Relaxed structures: InAl7N8

One point defect at a time was put into InAl7N8: N vacancy (site 3 of 8); N vacancy (site 5 of 8). The perfect cell has 32 atoms. Its lattice was held, and the atoms relaxed.

InAl7N8 (Pm), relaxed in r2SCAN+D3(BJ):
{"group": "Pm", "cell": {"a": 5.464, "b": 3.144, "c": 10.151, "beta": 90.02}, "sites": [["Al", "1a", 0.3357, 0, 0.5001], ["Al", "1a", 0.6704, 0, 0.2546], ["Al", "1a", 0.6706, 0, 0.7456], ["Al", "1b", 0.1625, 0.5, 0.7393], ["Al", "1b", 0.1636, 0.5, 0.2596], ["Al", "1b", 0.832, 0.5, 0.4992], ["Al", "1b", 0.8341, 0.5, 0.0028], ["In", "1a", 0.3322, 0, 0.9976], ["N", "1a", 0.3326, 0, 0.7875], ["N", "1a", 0.3369, 0, 0.3126], ["N", "1a", 0.6696, 0, 0.5589], ["N", "1a", 0.6914, 0, 0.0669], ["N", "1b", 0.1383, 0.5, 0.0769], ["N", "1b", 0.1644, 0.5, 0.5536], ["N", "1b", 0.8308, 0.5, 0.3146], ["N", "1b", 0.8348, 0.5, 0.8101]]}

A neutral N vacancy (site 3 of 8) in InAl7N8 (Pm), 32-atom cell, spin-polarized, relaxed in r2SCAN:
31
Lattice="0 -6.3067 0 -5.479 3.1534 0.0007 0.0012 -3.1534 -10.1858" pbc="T T T"
In -3.237 -6.307 -9.995
N -1.72 -3.153 -9.534
N -4.712 -4.779 -9.437
N -4.712 -1.528 -9.437
Al -4.631 -4.724 -7.572
Al -1.848 -3.153 -7.628
Al -4.631 -1.583 -7.572
Al -1.92 -6.307 -7.397
N -0.972 -7.882 -6.987
N -0.972 -4.732 -6.987
N -3.67 -3.153 -7.022
N -3.747 0 -6.937
Al -0.927 -4.721 -5.086
Al -3.65 -3.153 -5.105
Al -0.927 -1.586 -5.086
Al -3.7 0 -5.039
N -1.841 -6.307 -4.543
N -4.591 -4.708 -4.528
N -1.823 -3.153 -4.492
N -4.591 -1.599 -4.528
Al -1.794 -3.153 -2.571
Al -4.546 -1.614 -2.631
Al -1.809 0 -2.643
Al -4.546 1.614 -2.631
N -3.648 0 -2.194
N -3.609 -3.153 -2.068
N -0.881 -4.761 -2
N -0.881 -1.546 -2
Al -0.858 -4.816 -0.081
Al -0.858 -1.491 -0.081
In -3.7 0 -0.05

A neutral N vacancy (site 3 of 8) in InAl7N8 (Pm), 32-atom cell, spin-polarized, relaxed in PBEsol:
31
Lattice="0 -6.317 0 -5.485 3.1585 0.0002 0.0004 -3.1585 -10.1912" pbc="T T T"
In -3.274 -6.317 -10.048
N -1.737 -3.158 -9.523
N -4.723 -4.784 -9.447
N -4.723 -1.533 -9.447
Al -4.621 -4.731 -7.58
Al -1.848 -3.158 -7.624
Al -4.621 -1.585 -7.58
Al -1.882 -6.317 -7.433
N -0.959 -7.898 -6.993
N -3.713 -6.317 -6.97
N -0.959 -4.735 -6.993
N -3.669 -3.158 -7.02
Al -0.925 -4.729 -5.089
Al -3.654 -3.158 -5.101
Al -0.925 -1.588 -5.089
Al -3.689 0 -5.053
N -1.834 -6.317 -4.537
N -4.593 -4.722 -4.535
N -1.824 -3.158 -4.497
N -4.593 -1.595 -4.535
Al -1.805 -3.158 -2.579
Al -4.562 -1.61 -2.63
Al -1.813 0 -2.628
Al -4.562 1.61 -2.63
N -3.657 0 -2.191
N -3.627 -3.158 -2.087
N -0.892 -4.757 -1.982
N -0.892 -1.56 -1.982
Al -0.888 -4.816 -0.051
Al -0.888 -1.501 -0.051
In -3.706 0 -0.048

A neutral N vacancy (site 3 of 8) in InAl7N8 (Pm), 32-atom cell, spin-polarized, relaxed in r2SCAN+D3(BJ):
31
Lattice="0 -6.2871 0 -5.4641 3.1436 0.0011 0.002 -3.1436 -10.1511" pbc="T T T"
In -3.226 -6.287 -9.959
N -1.715 -3.144 -9.502
N -4.698 -4.766 -9.404
N -4.698 -1.521 -9.404
Al -1.842 -3.144 -7.603
Al -4.618 -4.709 -7.544
Al -4.618 -1.578 -7.544
Al -1.914 -6.287 -7.377
N -0.968 -7.857 -6.965
N -0.968 -4.717 -6.965
N -3.659 -3.144 -6.998
N -3.735 0 -6.913
Al -0.925 -4.707 -5.069
Al -3.639 -3.144 -5.087
Al -0.925 -1.581 -5.069
Al -3.689 0 -5.02
N -1.835 -6.287 -4.528
N -4.578 -4.692 -4.513
N -1.818 -3.144 -4.476
N -4.578 -1.595 -4.513
Al -1.789 -3.144 -2.562
Al -4.534 -1.61 -2.621
Al -1.803 0 -2.633
Al -4.534 1.61 -2.621
N -3.638 0 -2.188
N -3.599 -3.144 -2.057
N -0.878 -4.745 -1.993
N -0.878 -1.542 -1.993
Al -0.858 -4.797 -0.079
Al -0.858 -1.49 -0.079
In -3.691 0 -0.051

A neutral N vacancy (site 5 of 8) in InAl7N8 (Pm), 32-atom cell, relaxed in r2SCAN:
31
Lattice="0 -6.3067 0 -5.479 3.1534 0.0007 0.0012 -3.1534 -10.1858" pbc="T T T"
Al -0.907 -7.883 -10.151
Al -0.927 -4.73 -10.134
N -1.698 -6.318 -9.487
N -1.698 -3.142 -9.487
N -4.714 -4.73 -9.402
N -4.724 -1.577 -9.408
Al -1.785 -6.313 -7.582
Al -1.785 -3.147 -7.582
Al -4.555 -4.73 -7.542
Al -4.574 -1.577 -7.549
N -3.618 -6.313 -7.002
N -0.915 -4.73 -6.982
N -3.618 -3.147 -7.002
N -0.884 -7.883 -6.929
Al -0.907 -4.73 -5.107
Al -3.589 -3.168 -5.096
Al -3.589 0.015 -5.096
Al -0.895 -1.577 -5.034
N -4.557 -1.577 -4.566
N -1.779 -6.298 -4.477
N -1.779 -3.162 -4.477
Al -4.61 -1.577 -2.678
Al -4.683 1.577 -2.726
Al -1.827 -3.161 -2.585
Al -1.827 0.008 -2.585
N -3.699 -3.176 -2.214
N -3.699 0.023 -2.214
N -0.92 -4.73 -1.928
N -0.978 -1.577 -1.893
In -3.664 -3.158 -0.049
In -3.664 0.004 -0.049

A neutral N vacancy (site 5 of 8) in InAl7N8 (Pm), 32-atom cell, relaxed in PBEsol:
31
Lattice="0 -6.317 0 -5.485 3.1585 0.0002 0.0004 -3.1585 -10.1912" pbc="T T T"
Al -0.911 -7.896 -10.16
Al -0.929 -4.738 -10.145
N -1.703 -6.327 -9.495
N -1.703 -3.148 -9.495
N -4.717 -4.738 -9.412
N -4.725 -1.579 -9.414
Al -1.792 -6.323 -7.586
Al -1.792 -3.153 -7.586
Al -4.562 -4.738 -7.548
Al -4.578 -1.579 -7.548
N -3.625 -6.32 -6.999
N -0.918 -4.738 -6.988
N -3.625 -3.156 -6.999
N -0.89 -7.896 -6.939
Al -0.909 -4.738 -5.109
Al -3.601 -3.173 -5.088
Al -3.601 0.015 -5.088
Al -0.894 -1.579 -5.043
N -4.565 -1.579 -4.566
N -1.782 -6.308 -4.481
N -1.782 -3.167 -4.481
Al -4.616 -1.579 -2.673
Al -4.678 1.579 -2.731
Al -1.824 -3.167 -2.584
Al -1.824 0.008 -2.584
N -3.699 -3.18 -2.215
N -3.699 0.022 -2.215
N -0.92 -4.738 -1.928
N -0.969 -1.579 -1.904
In -3.667 -3.163 -0.052
In -3.667 0.004 -0.052

A neutral N vacancy (site 5 of 8) in InAl7N8 (Pm), 32-atom cell, relaxed in r2SCAN+D3(BJ):
31
Lattice="0 -6.2871 0 -5.4641 3.1436 0.0011 0.002 -3.1436 -10.1511" pbc="T T T"
Al -0.904 -7.859 -10.117
Al -0.924 -4.715 -10.099
N -1.693 -6.299 -9.455
N -1.693 -3.132 -9.455
N -4.7 -4.715 -9.371
N -4.71 -1.572 -9.374
Al -1.78 -6.294 -7.554
Al -1.78 -3.137 -7.554
Al -4.541 -4.715 -7.515
Al -4.56 -1.572 -7.519
N -3.607 -6.292 -6.976
N -0.912 -4.715 -6.959
N -3.607 -3.138 -6.976
N -0.88 -7.859 -6.905
Al -0.904 -4.715 -5.089
Al -3.581 -3.163 -5.075
Al -3.581 0.019 -5.075
Al -0.89 -1.572 -5.015
N -4.544 -1.572 -4.552
N -1.774 -6.278 -4.462
N -1.774 -3.152 -4.462
Al -4.599 -1.572 -2.669
Al -4.672 1.572 -2.723
Al -1.821 -3.151 -2.575
Al -1.821 0.008 -2.575
N -3.688 -3.167 -2.209
N -3.688 0.023 -2.209
N -0.917 -4.715 -1.92
N -0.974 -1.572 -1.886
In -3.654 -3.149 -0.052
In -3.654 0.005 -0.052
